Crystal record: GeCl2F3I (Cmce)

GeCl2F3I was modelled from CCl2F3I (Cmce) by replacing C by Ge.

Structure relaxed by r2SCAN+D3(BJ) in our DFT code. Also run on that structure: G0W0@PBEsol (VASP). Relaxed separately: rVV10 (our DFT code).

Computing times, on virtual CPUs of a shared AMD EPYC server
Method | k-points | One run
r2SCAN+D3(BJ) (our DFT code) | 4×4×1 | 72 s on 2 CPUs
r2SCAN+D3(BJ) (VASP) | 4×4×1 | not given
rVV10 (our DFT code) | 4×4×1 | 48 s on 2 CPUs
MS0 (VASP) | 4×4×1 | not given
r2SCAN+rVV10 (our DFT code) | 4×4×1 | 23 s on 2 CPUs
HSE06+D3 (VASP) | 3×3×1 | not given
Hartree-Fock (VASP) | 2×2×1 | not given
G0W0@PBEsol (VASP) | 2×2×1 | not given
One run is the wall time to compute the 28-atom cell from scratch, at fixed geometry with those k-points, plus any analysis of its bands, orbitals and charges, which differs between methods. Semilocal runs correct the energies, forces and stresses of HSE06+D3 (VASP) for a coarse k-mesh, and a single run's time leaves them out.

The G0W0@PBEsol gap is rough, as its basis and k-mesh aren't fully converged. Spin-orbit coupling is left out of the properties listed below, though the crystal holds I. The formation energy's elemental references include the I2 molecule.

data_GeCl2F3I
_symmetry_space_group_name_H-M 'Cmce'
_symmetry_Int_Tables_number 64
_cell_length_a 6.404
_cell_length_b 8.397
_cell_length_c 23.884
_cell_angle_alpha 90
_cell_angle_beta 90
_cell_angle_gamma 90
loop_
_atom_site_label
_atom_site_fract_x
_atom_site_fract_y
_atom_site_fract_z
Ge1 0 0.3015 0.4271
F1 0 0.1003 0.4269
F2 0.288 0.3712 0.0384
Cl1 0 0.1305 0.2911
Cl2 0 0.1712 0.1224
I1 0 0.4108 0.3273

At 0 K, rVV10 finds a vibration that is very soft or unstable.

Method | Band gap (eV) | Formation energy (eV/atom) | Volume per atom (Å³) | Harmonic-mean electron mass (m_e)
r2SCAN+D3(BJ) | 2.33 | −1.520 | 22.94 | n/a
G0W0@PBEsol | 4.49 | n/a | n/a | n/a
rVV10 | 1.43 | −1.468 | 22.93 | 0.827

In r2SCAN+D3(BJ) the gap is indirect; the valence edge is mainly Cl p and I p. Hartree-Fock typically makes a semiconductor's gap 5.9 eV too wide. Hartree-Fock in the program VASP disagrees on the band gap, giving 10.36 eV. Local-orbital LDA in the program SIESTA disagrees on the volume per atom, giving 19.93 Å³. The machine-learned potential SevenNet-l3i5+D3(BJ) has no result, as its cell changes shape by over a third as it relaxes.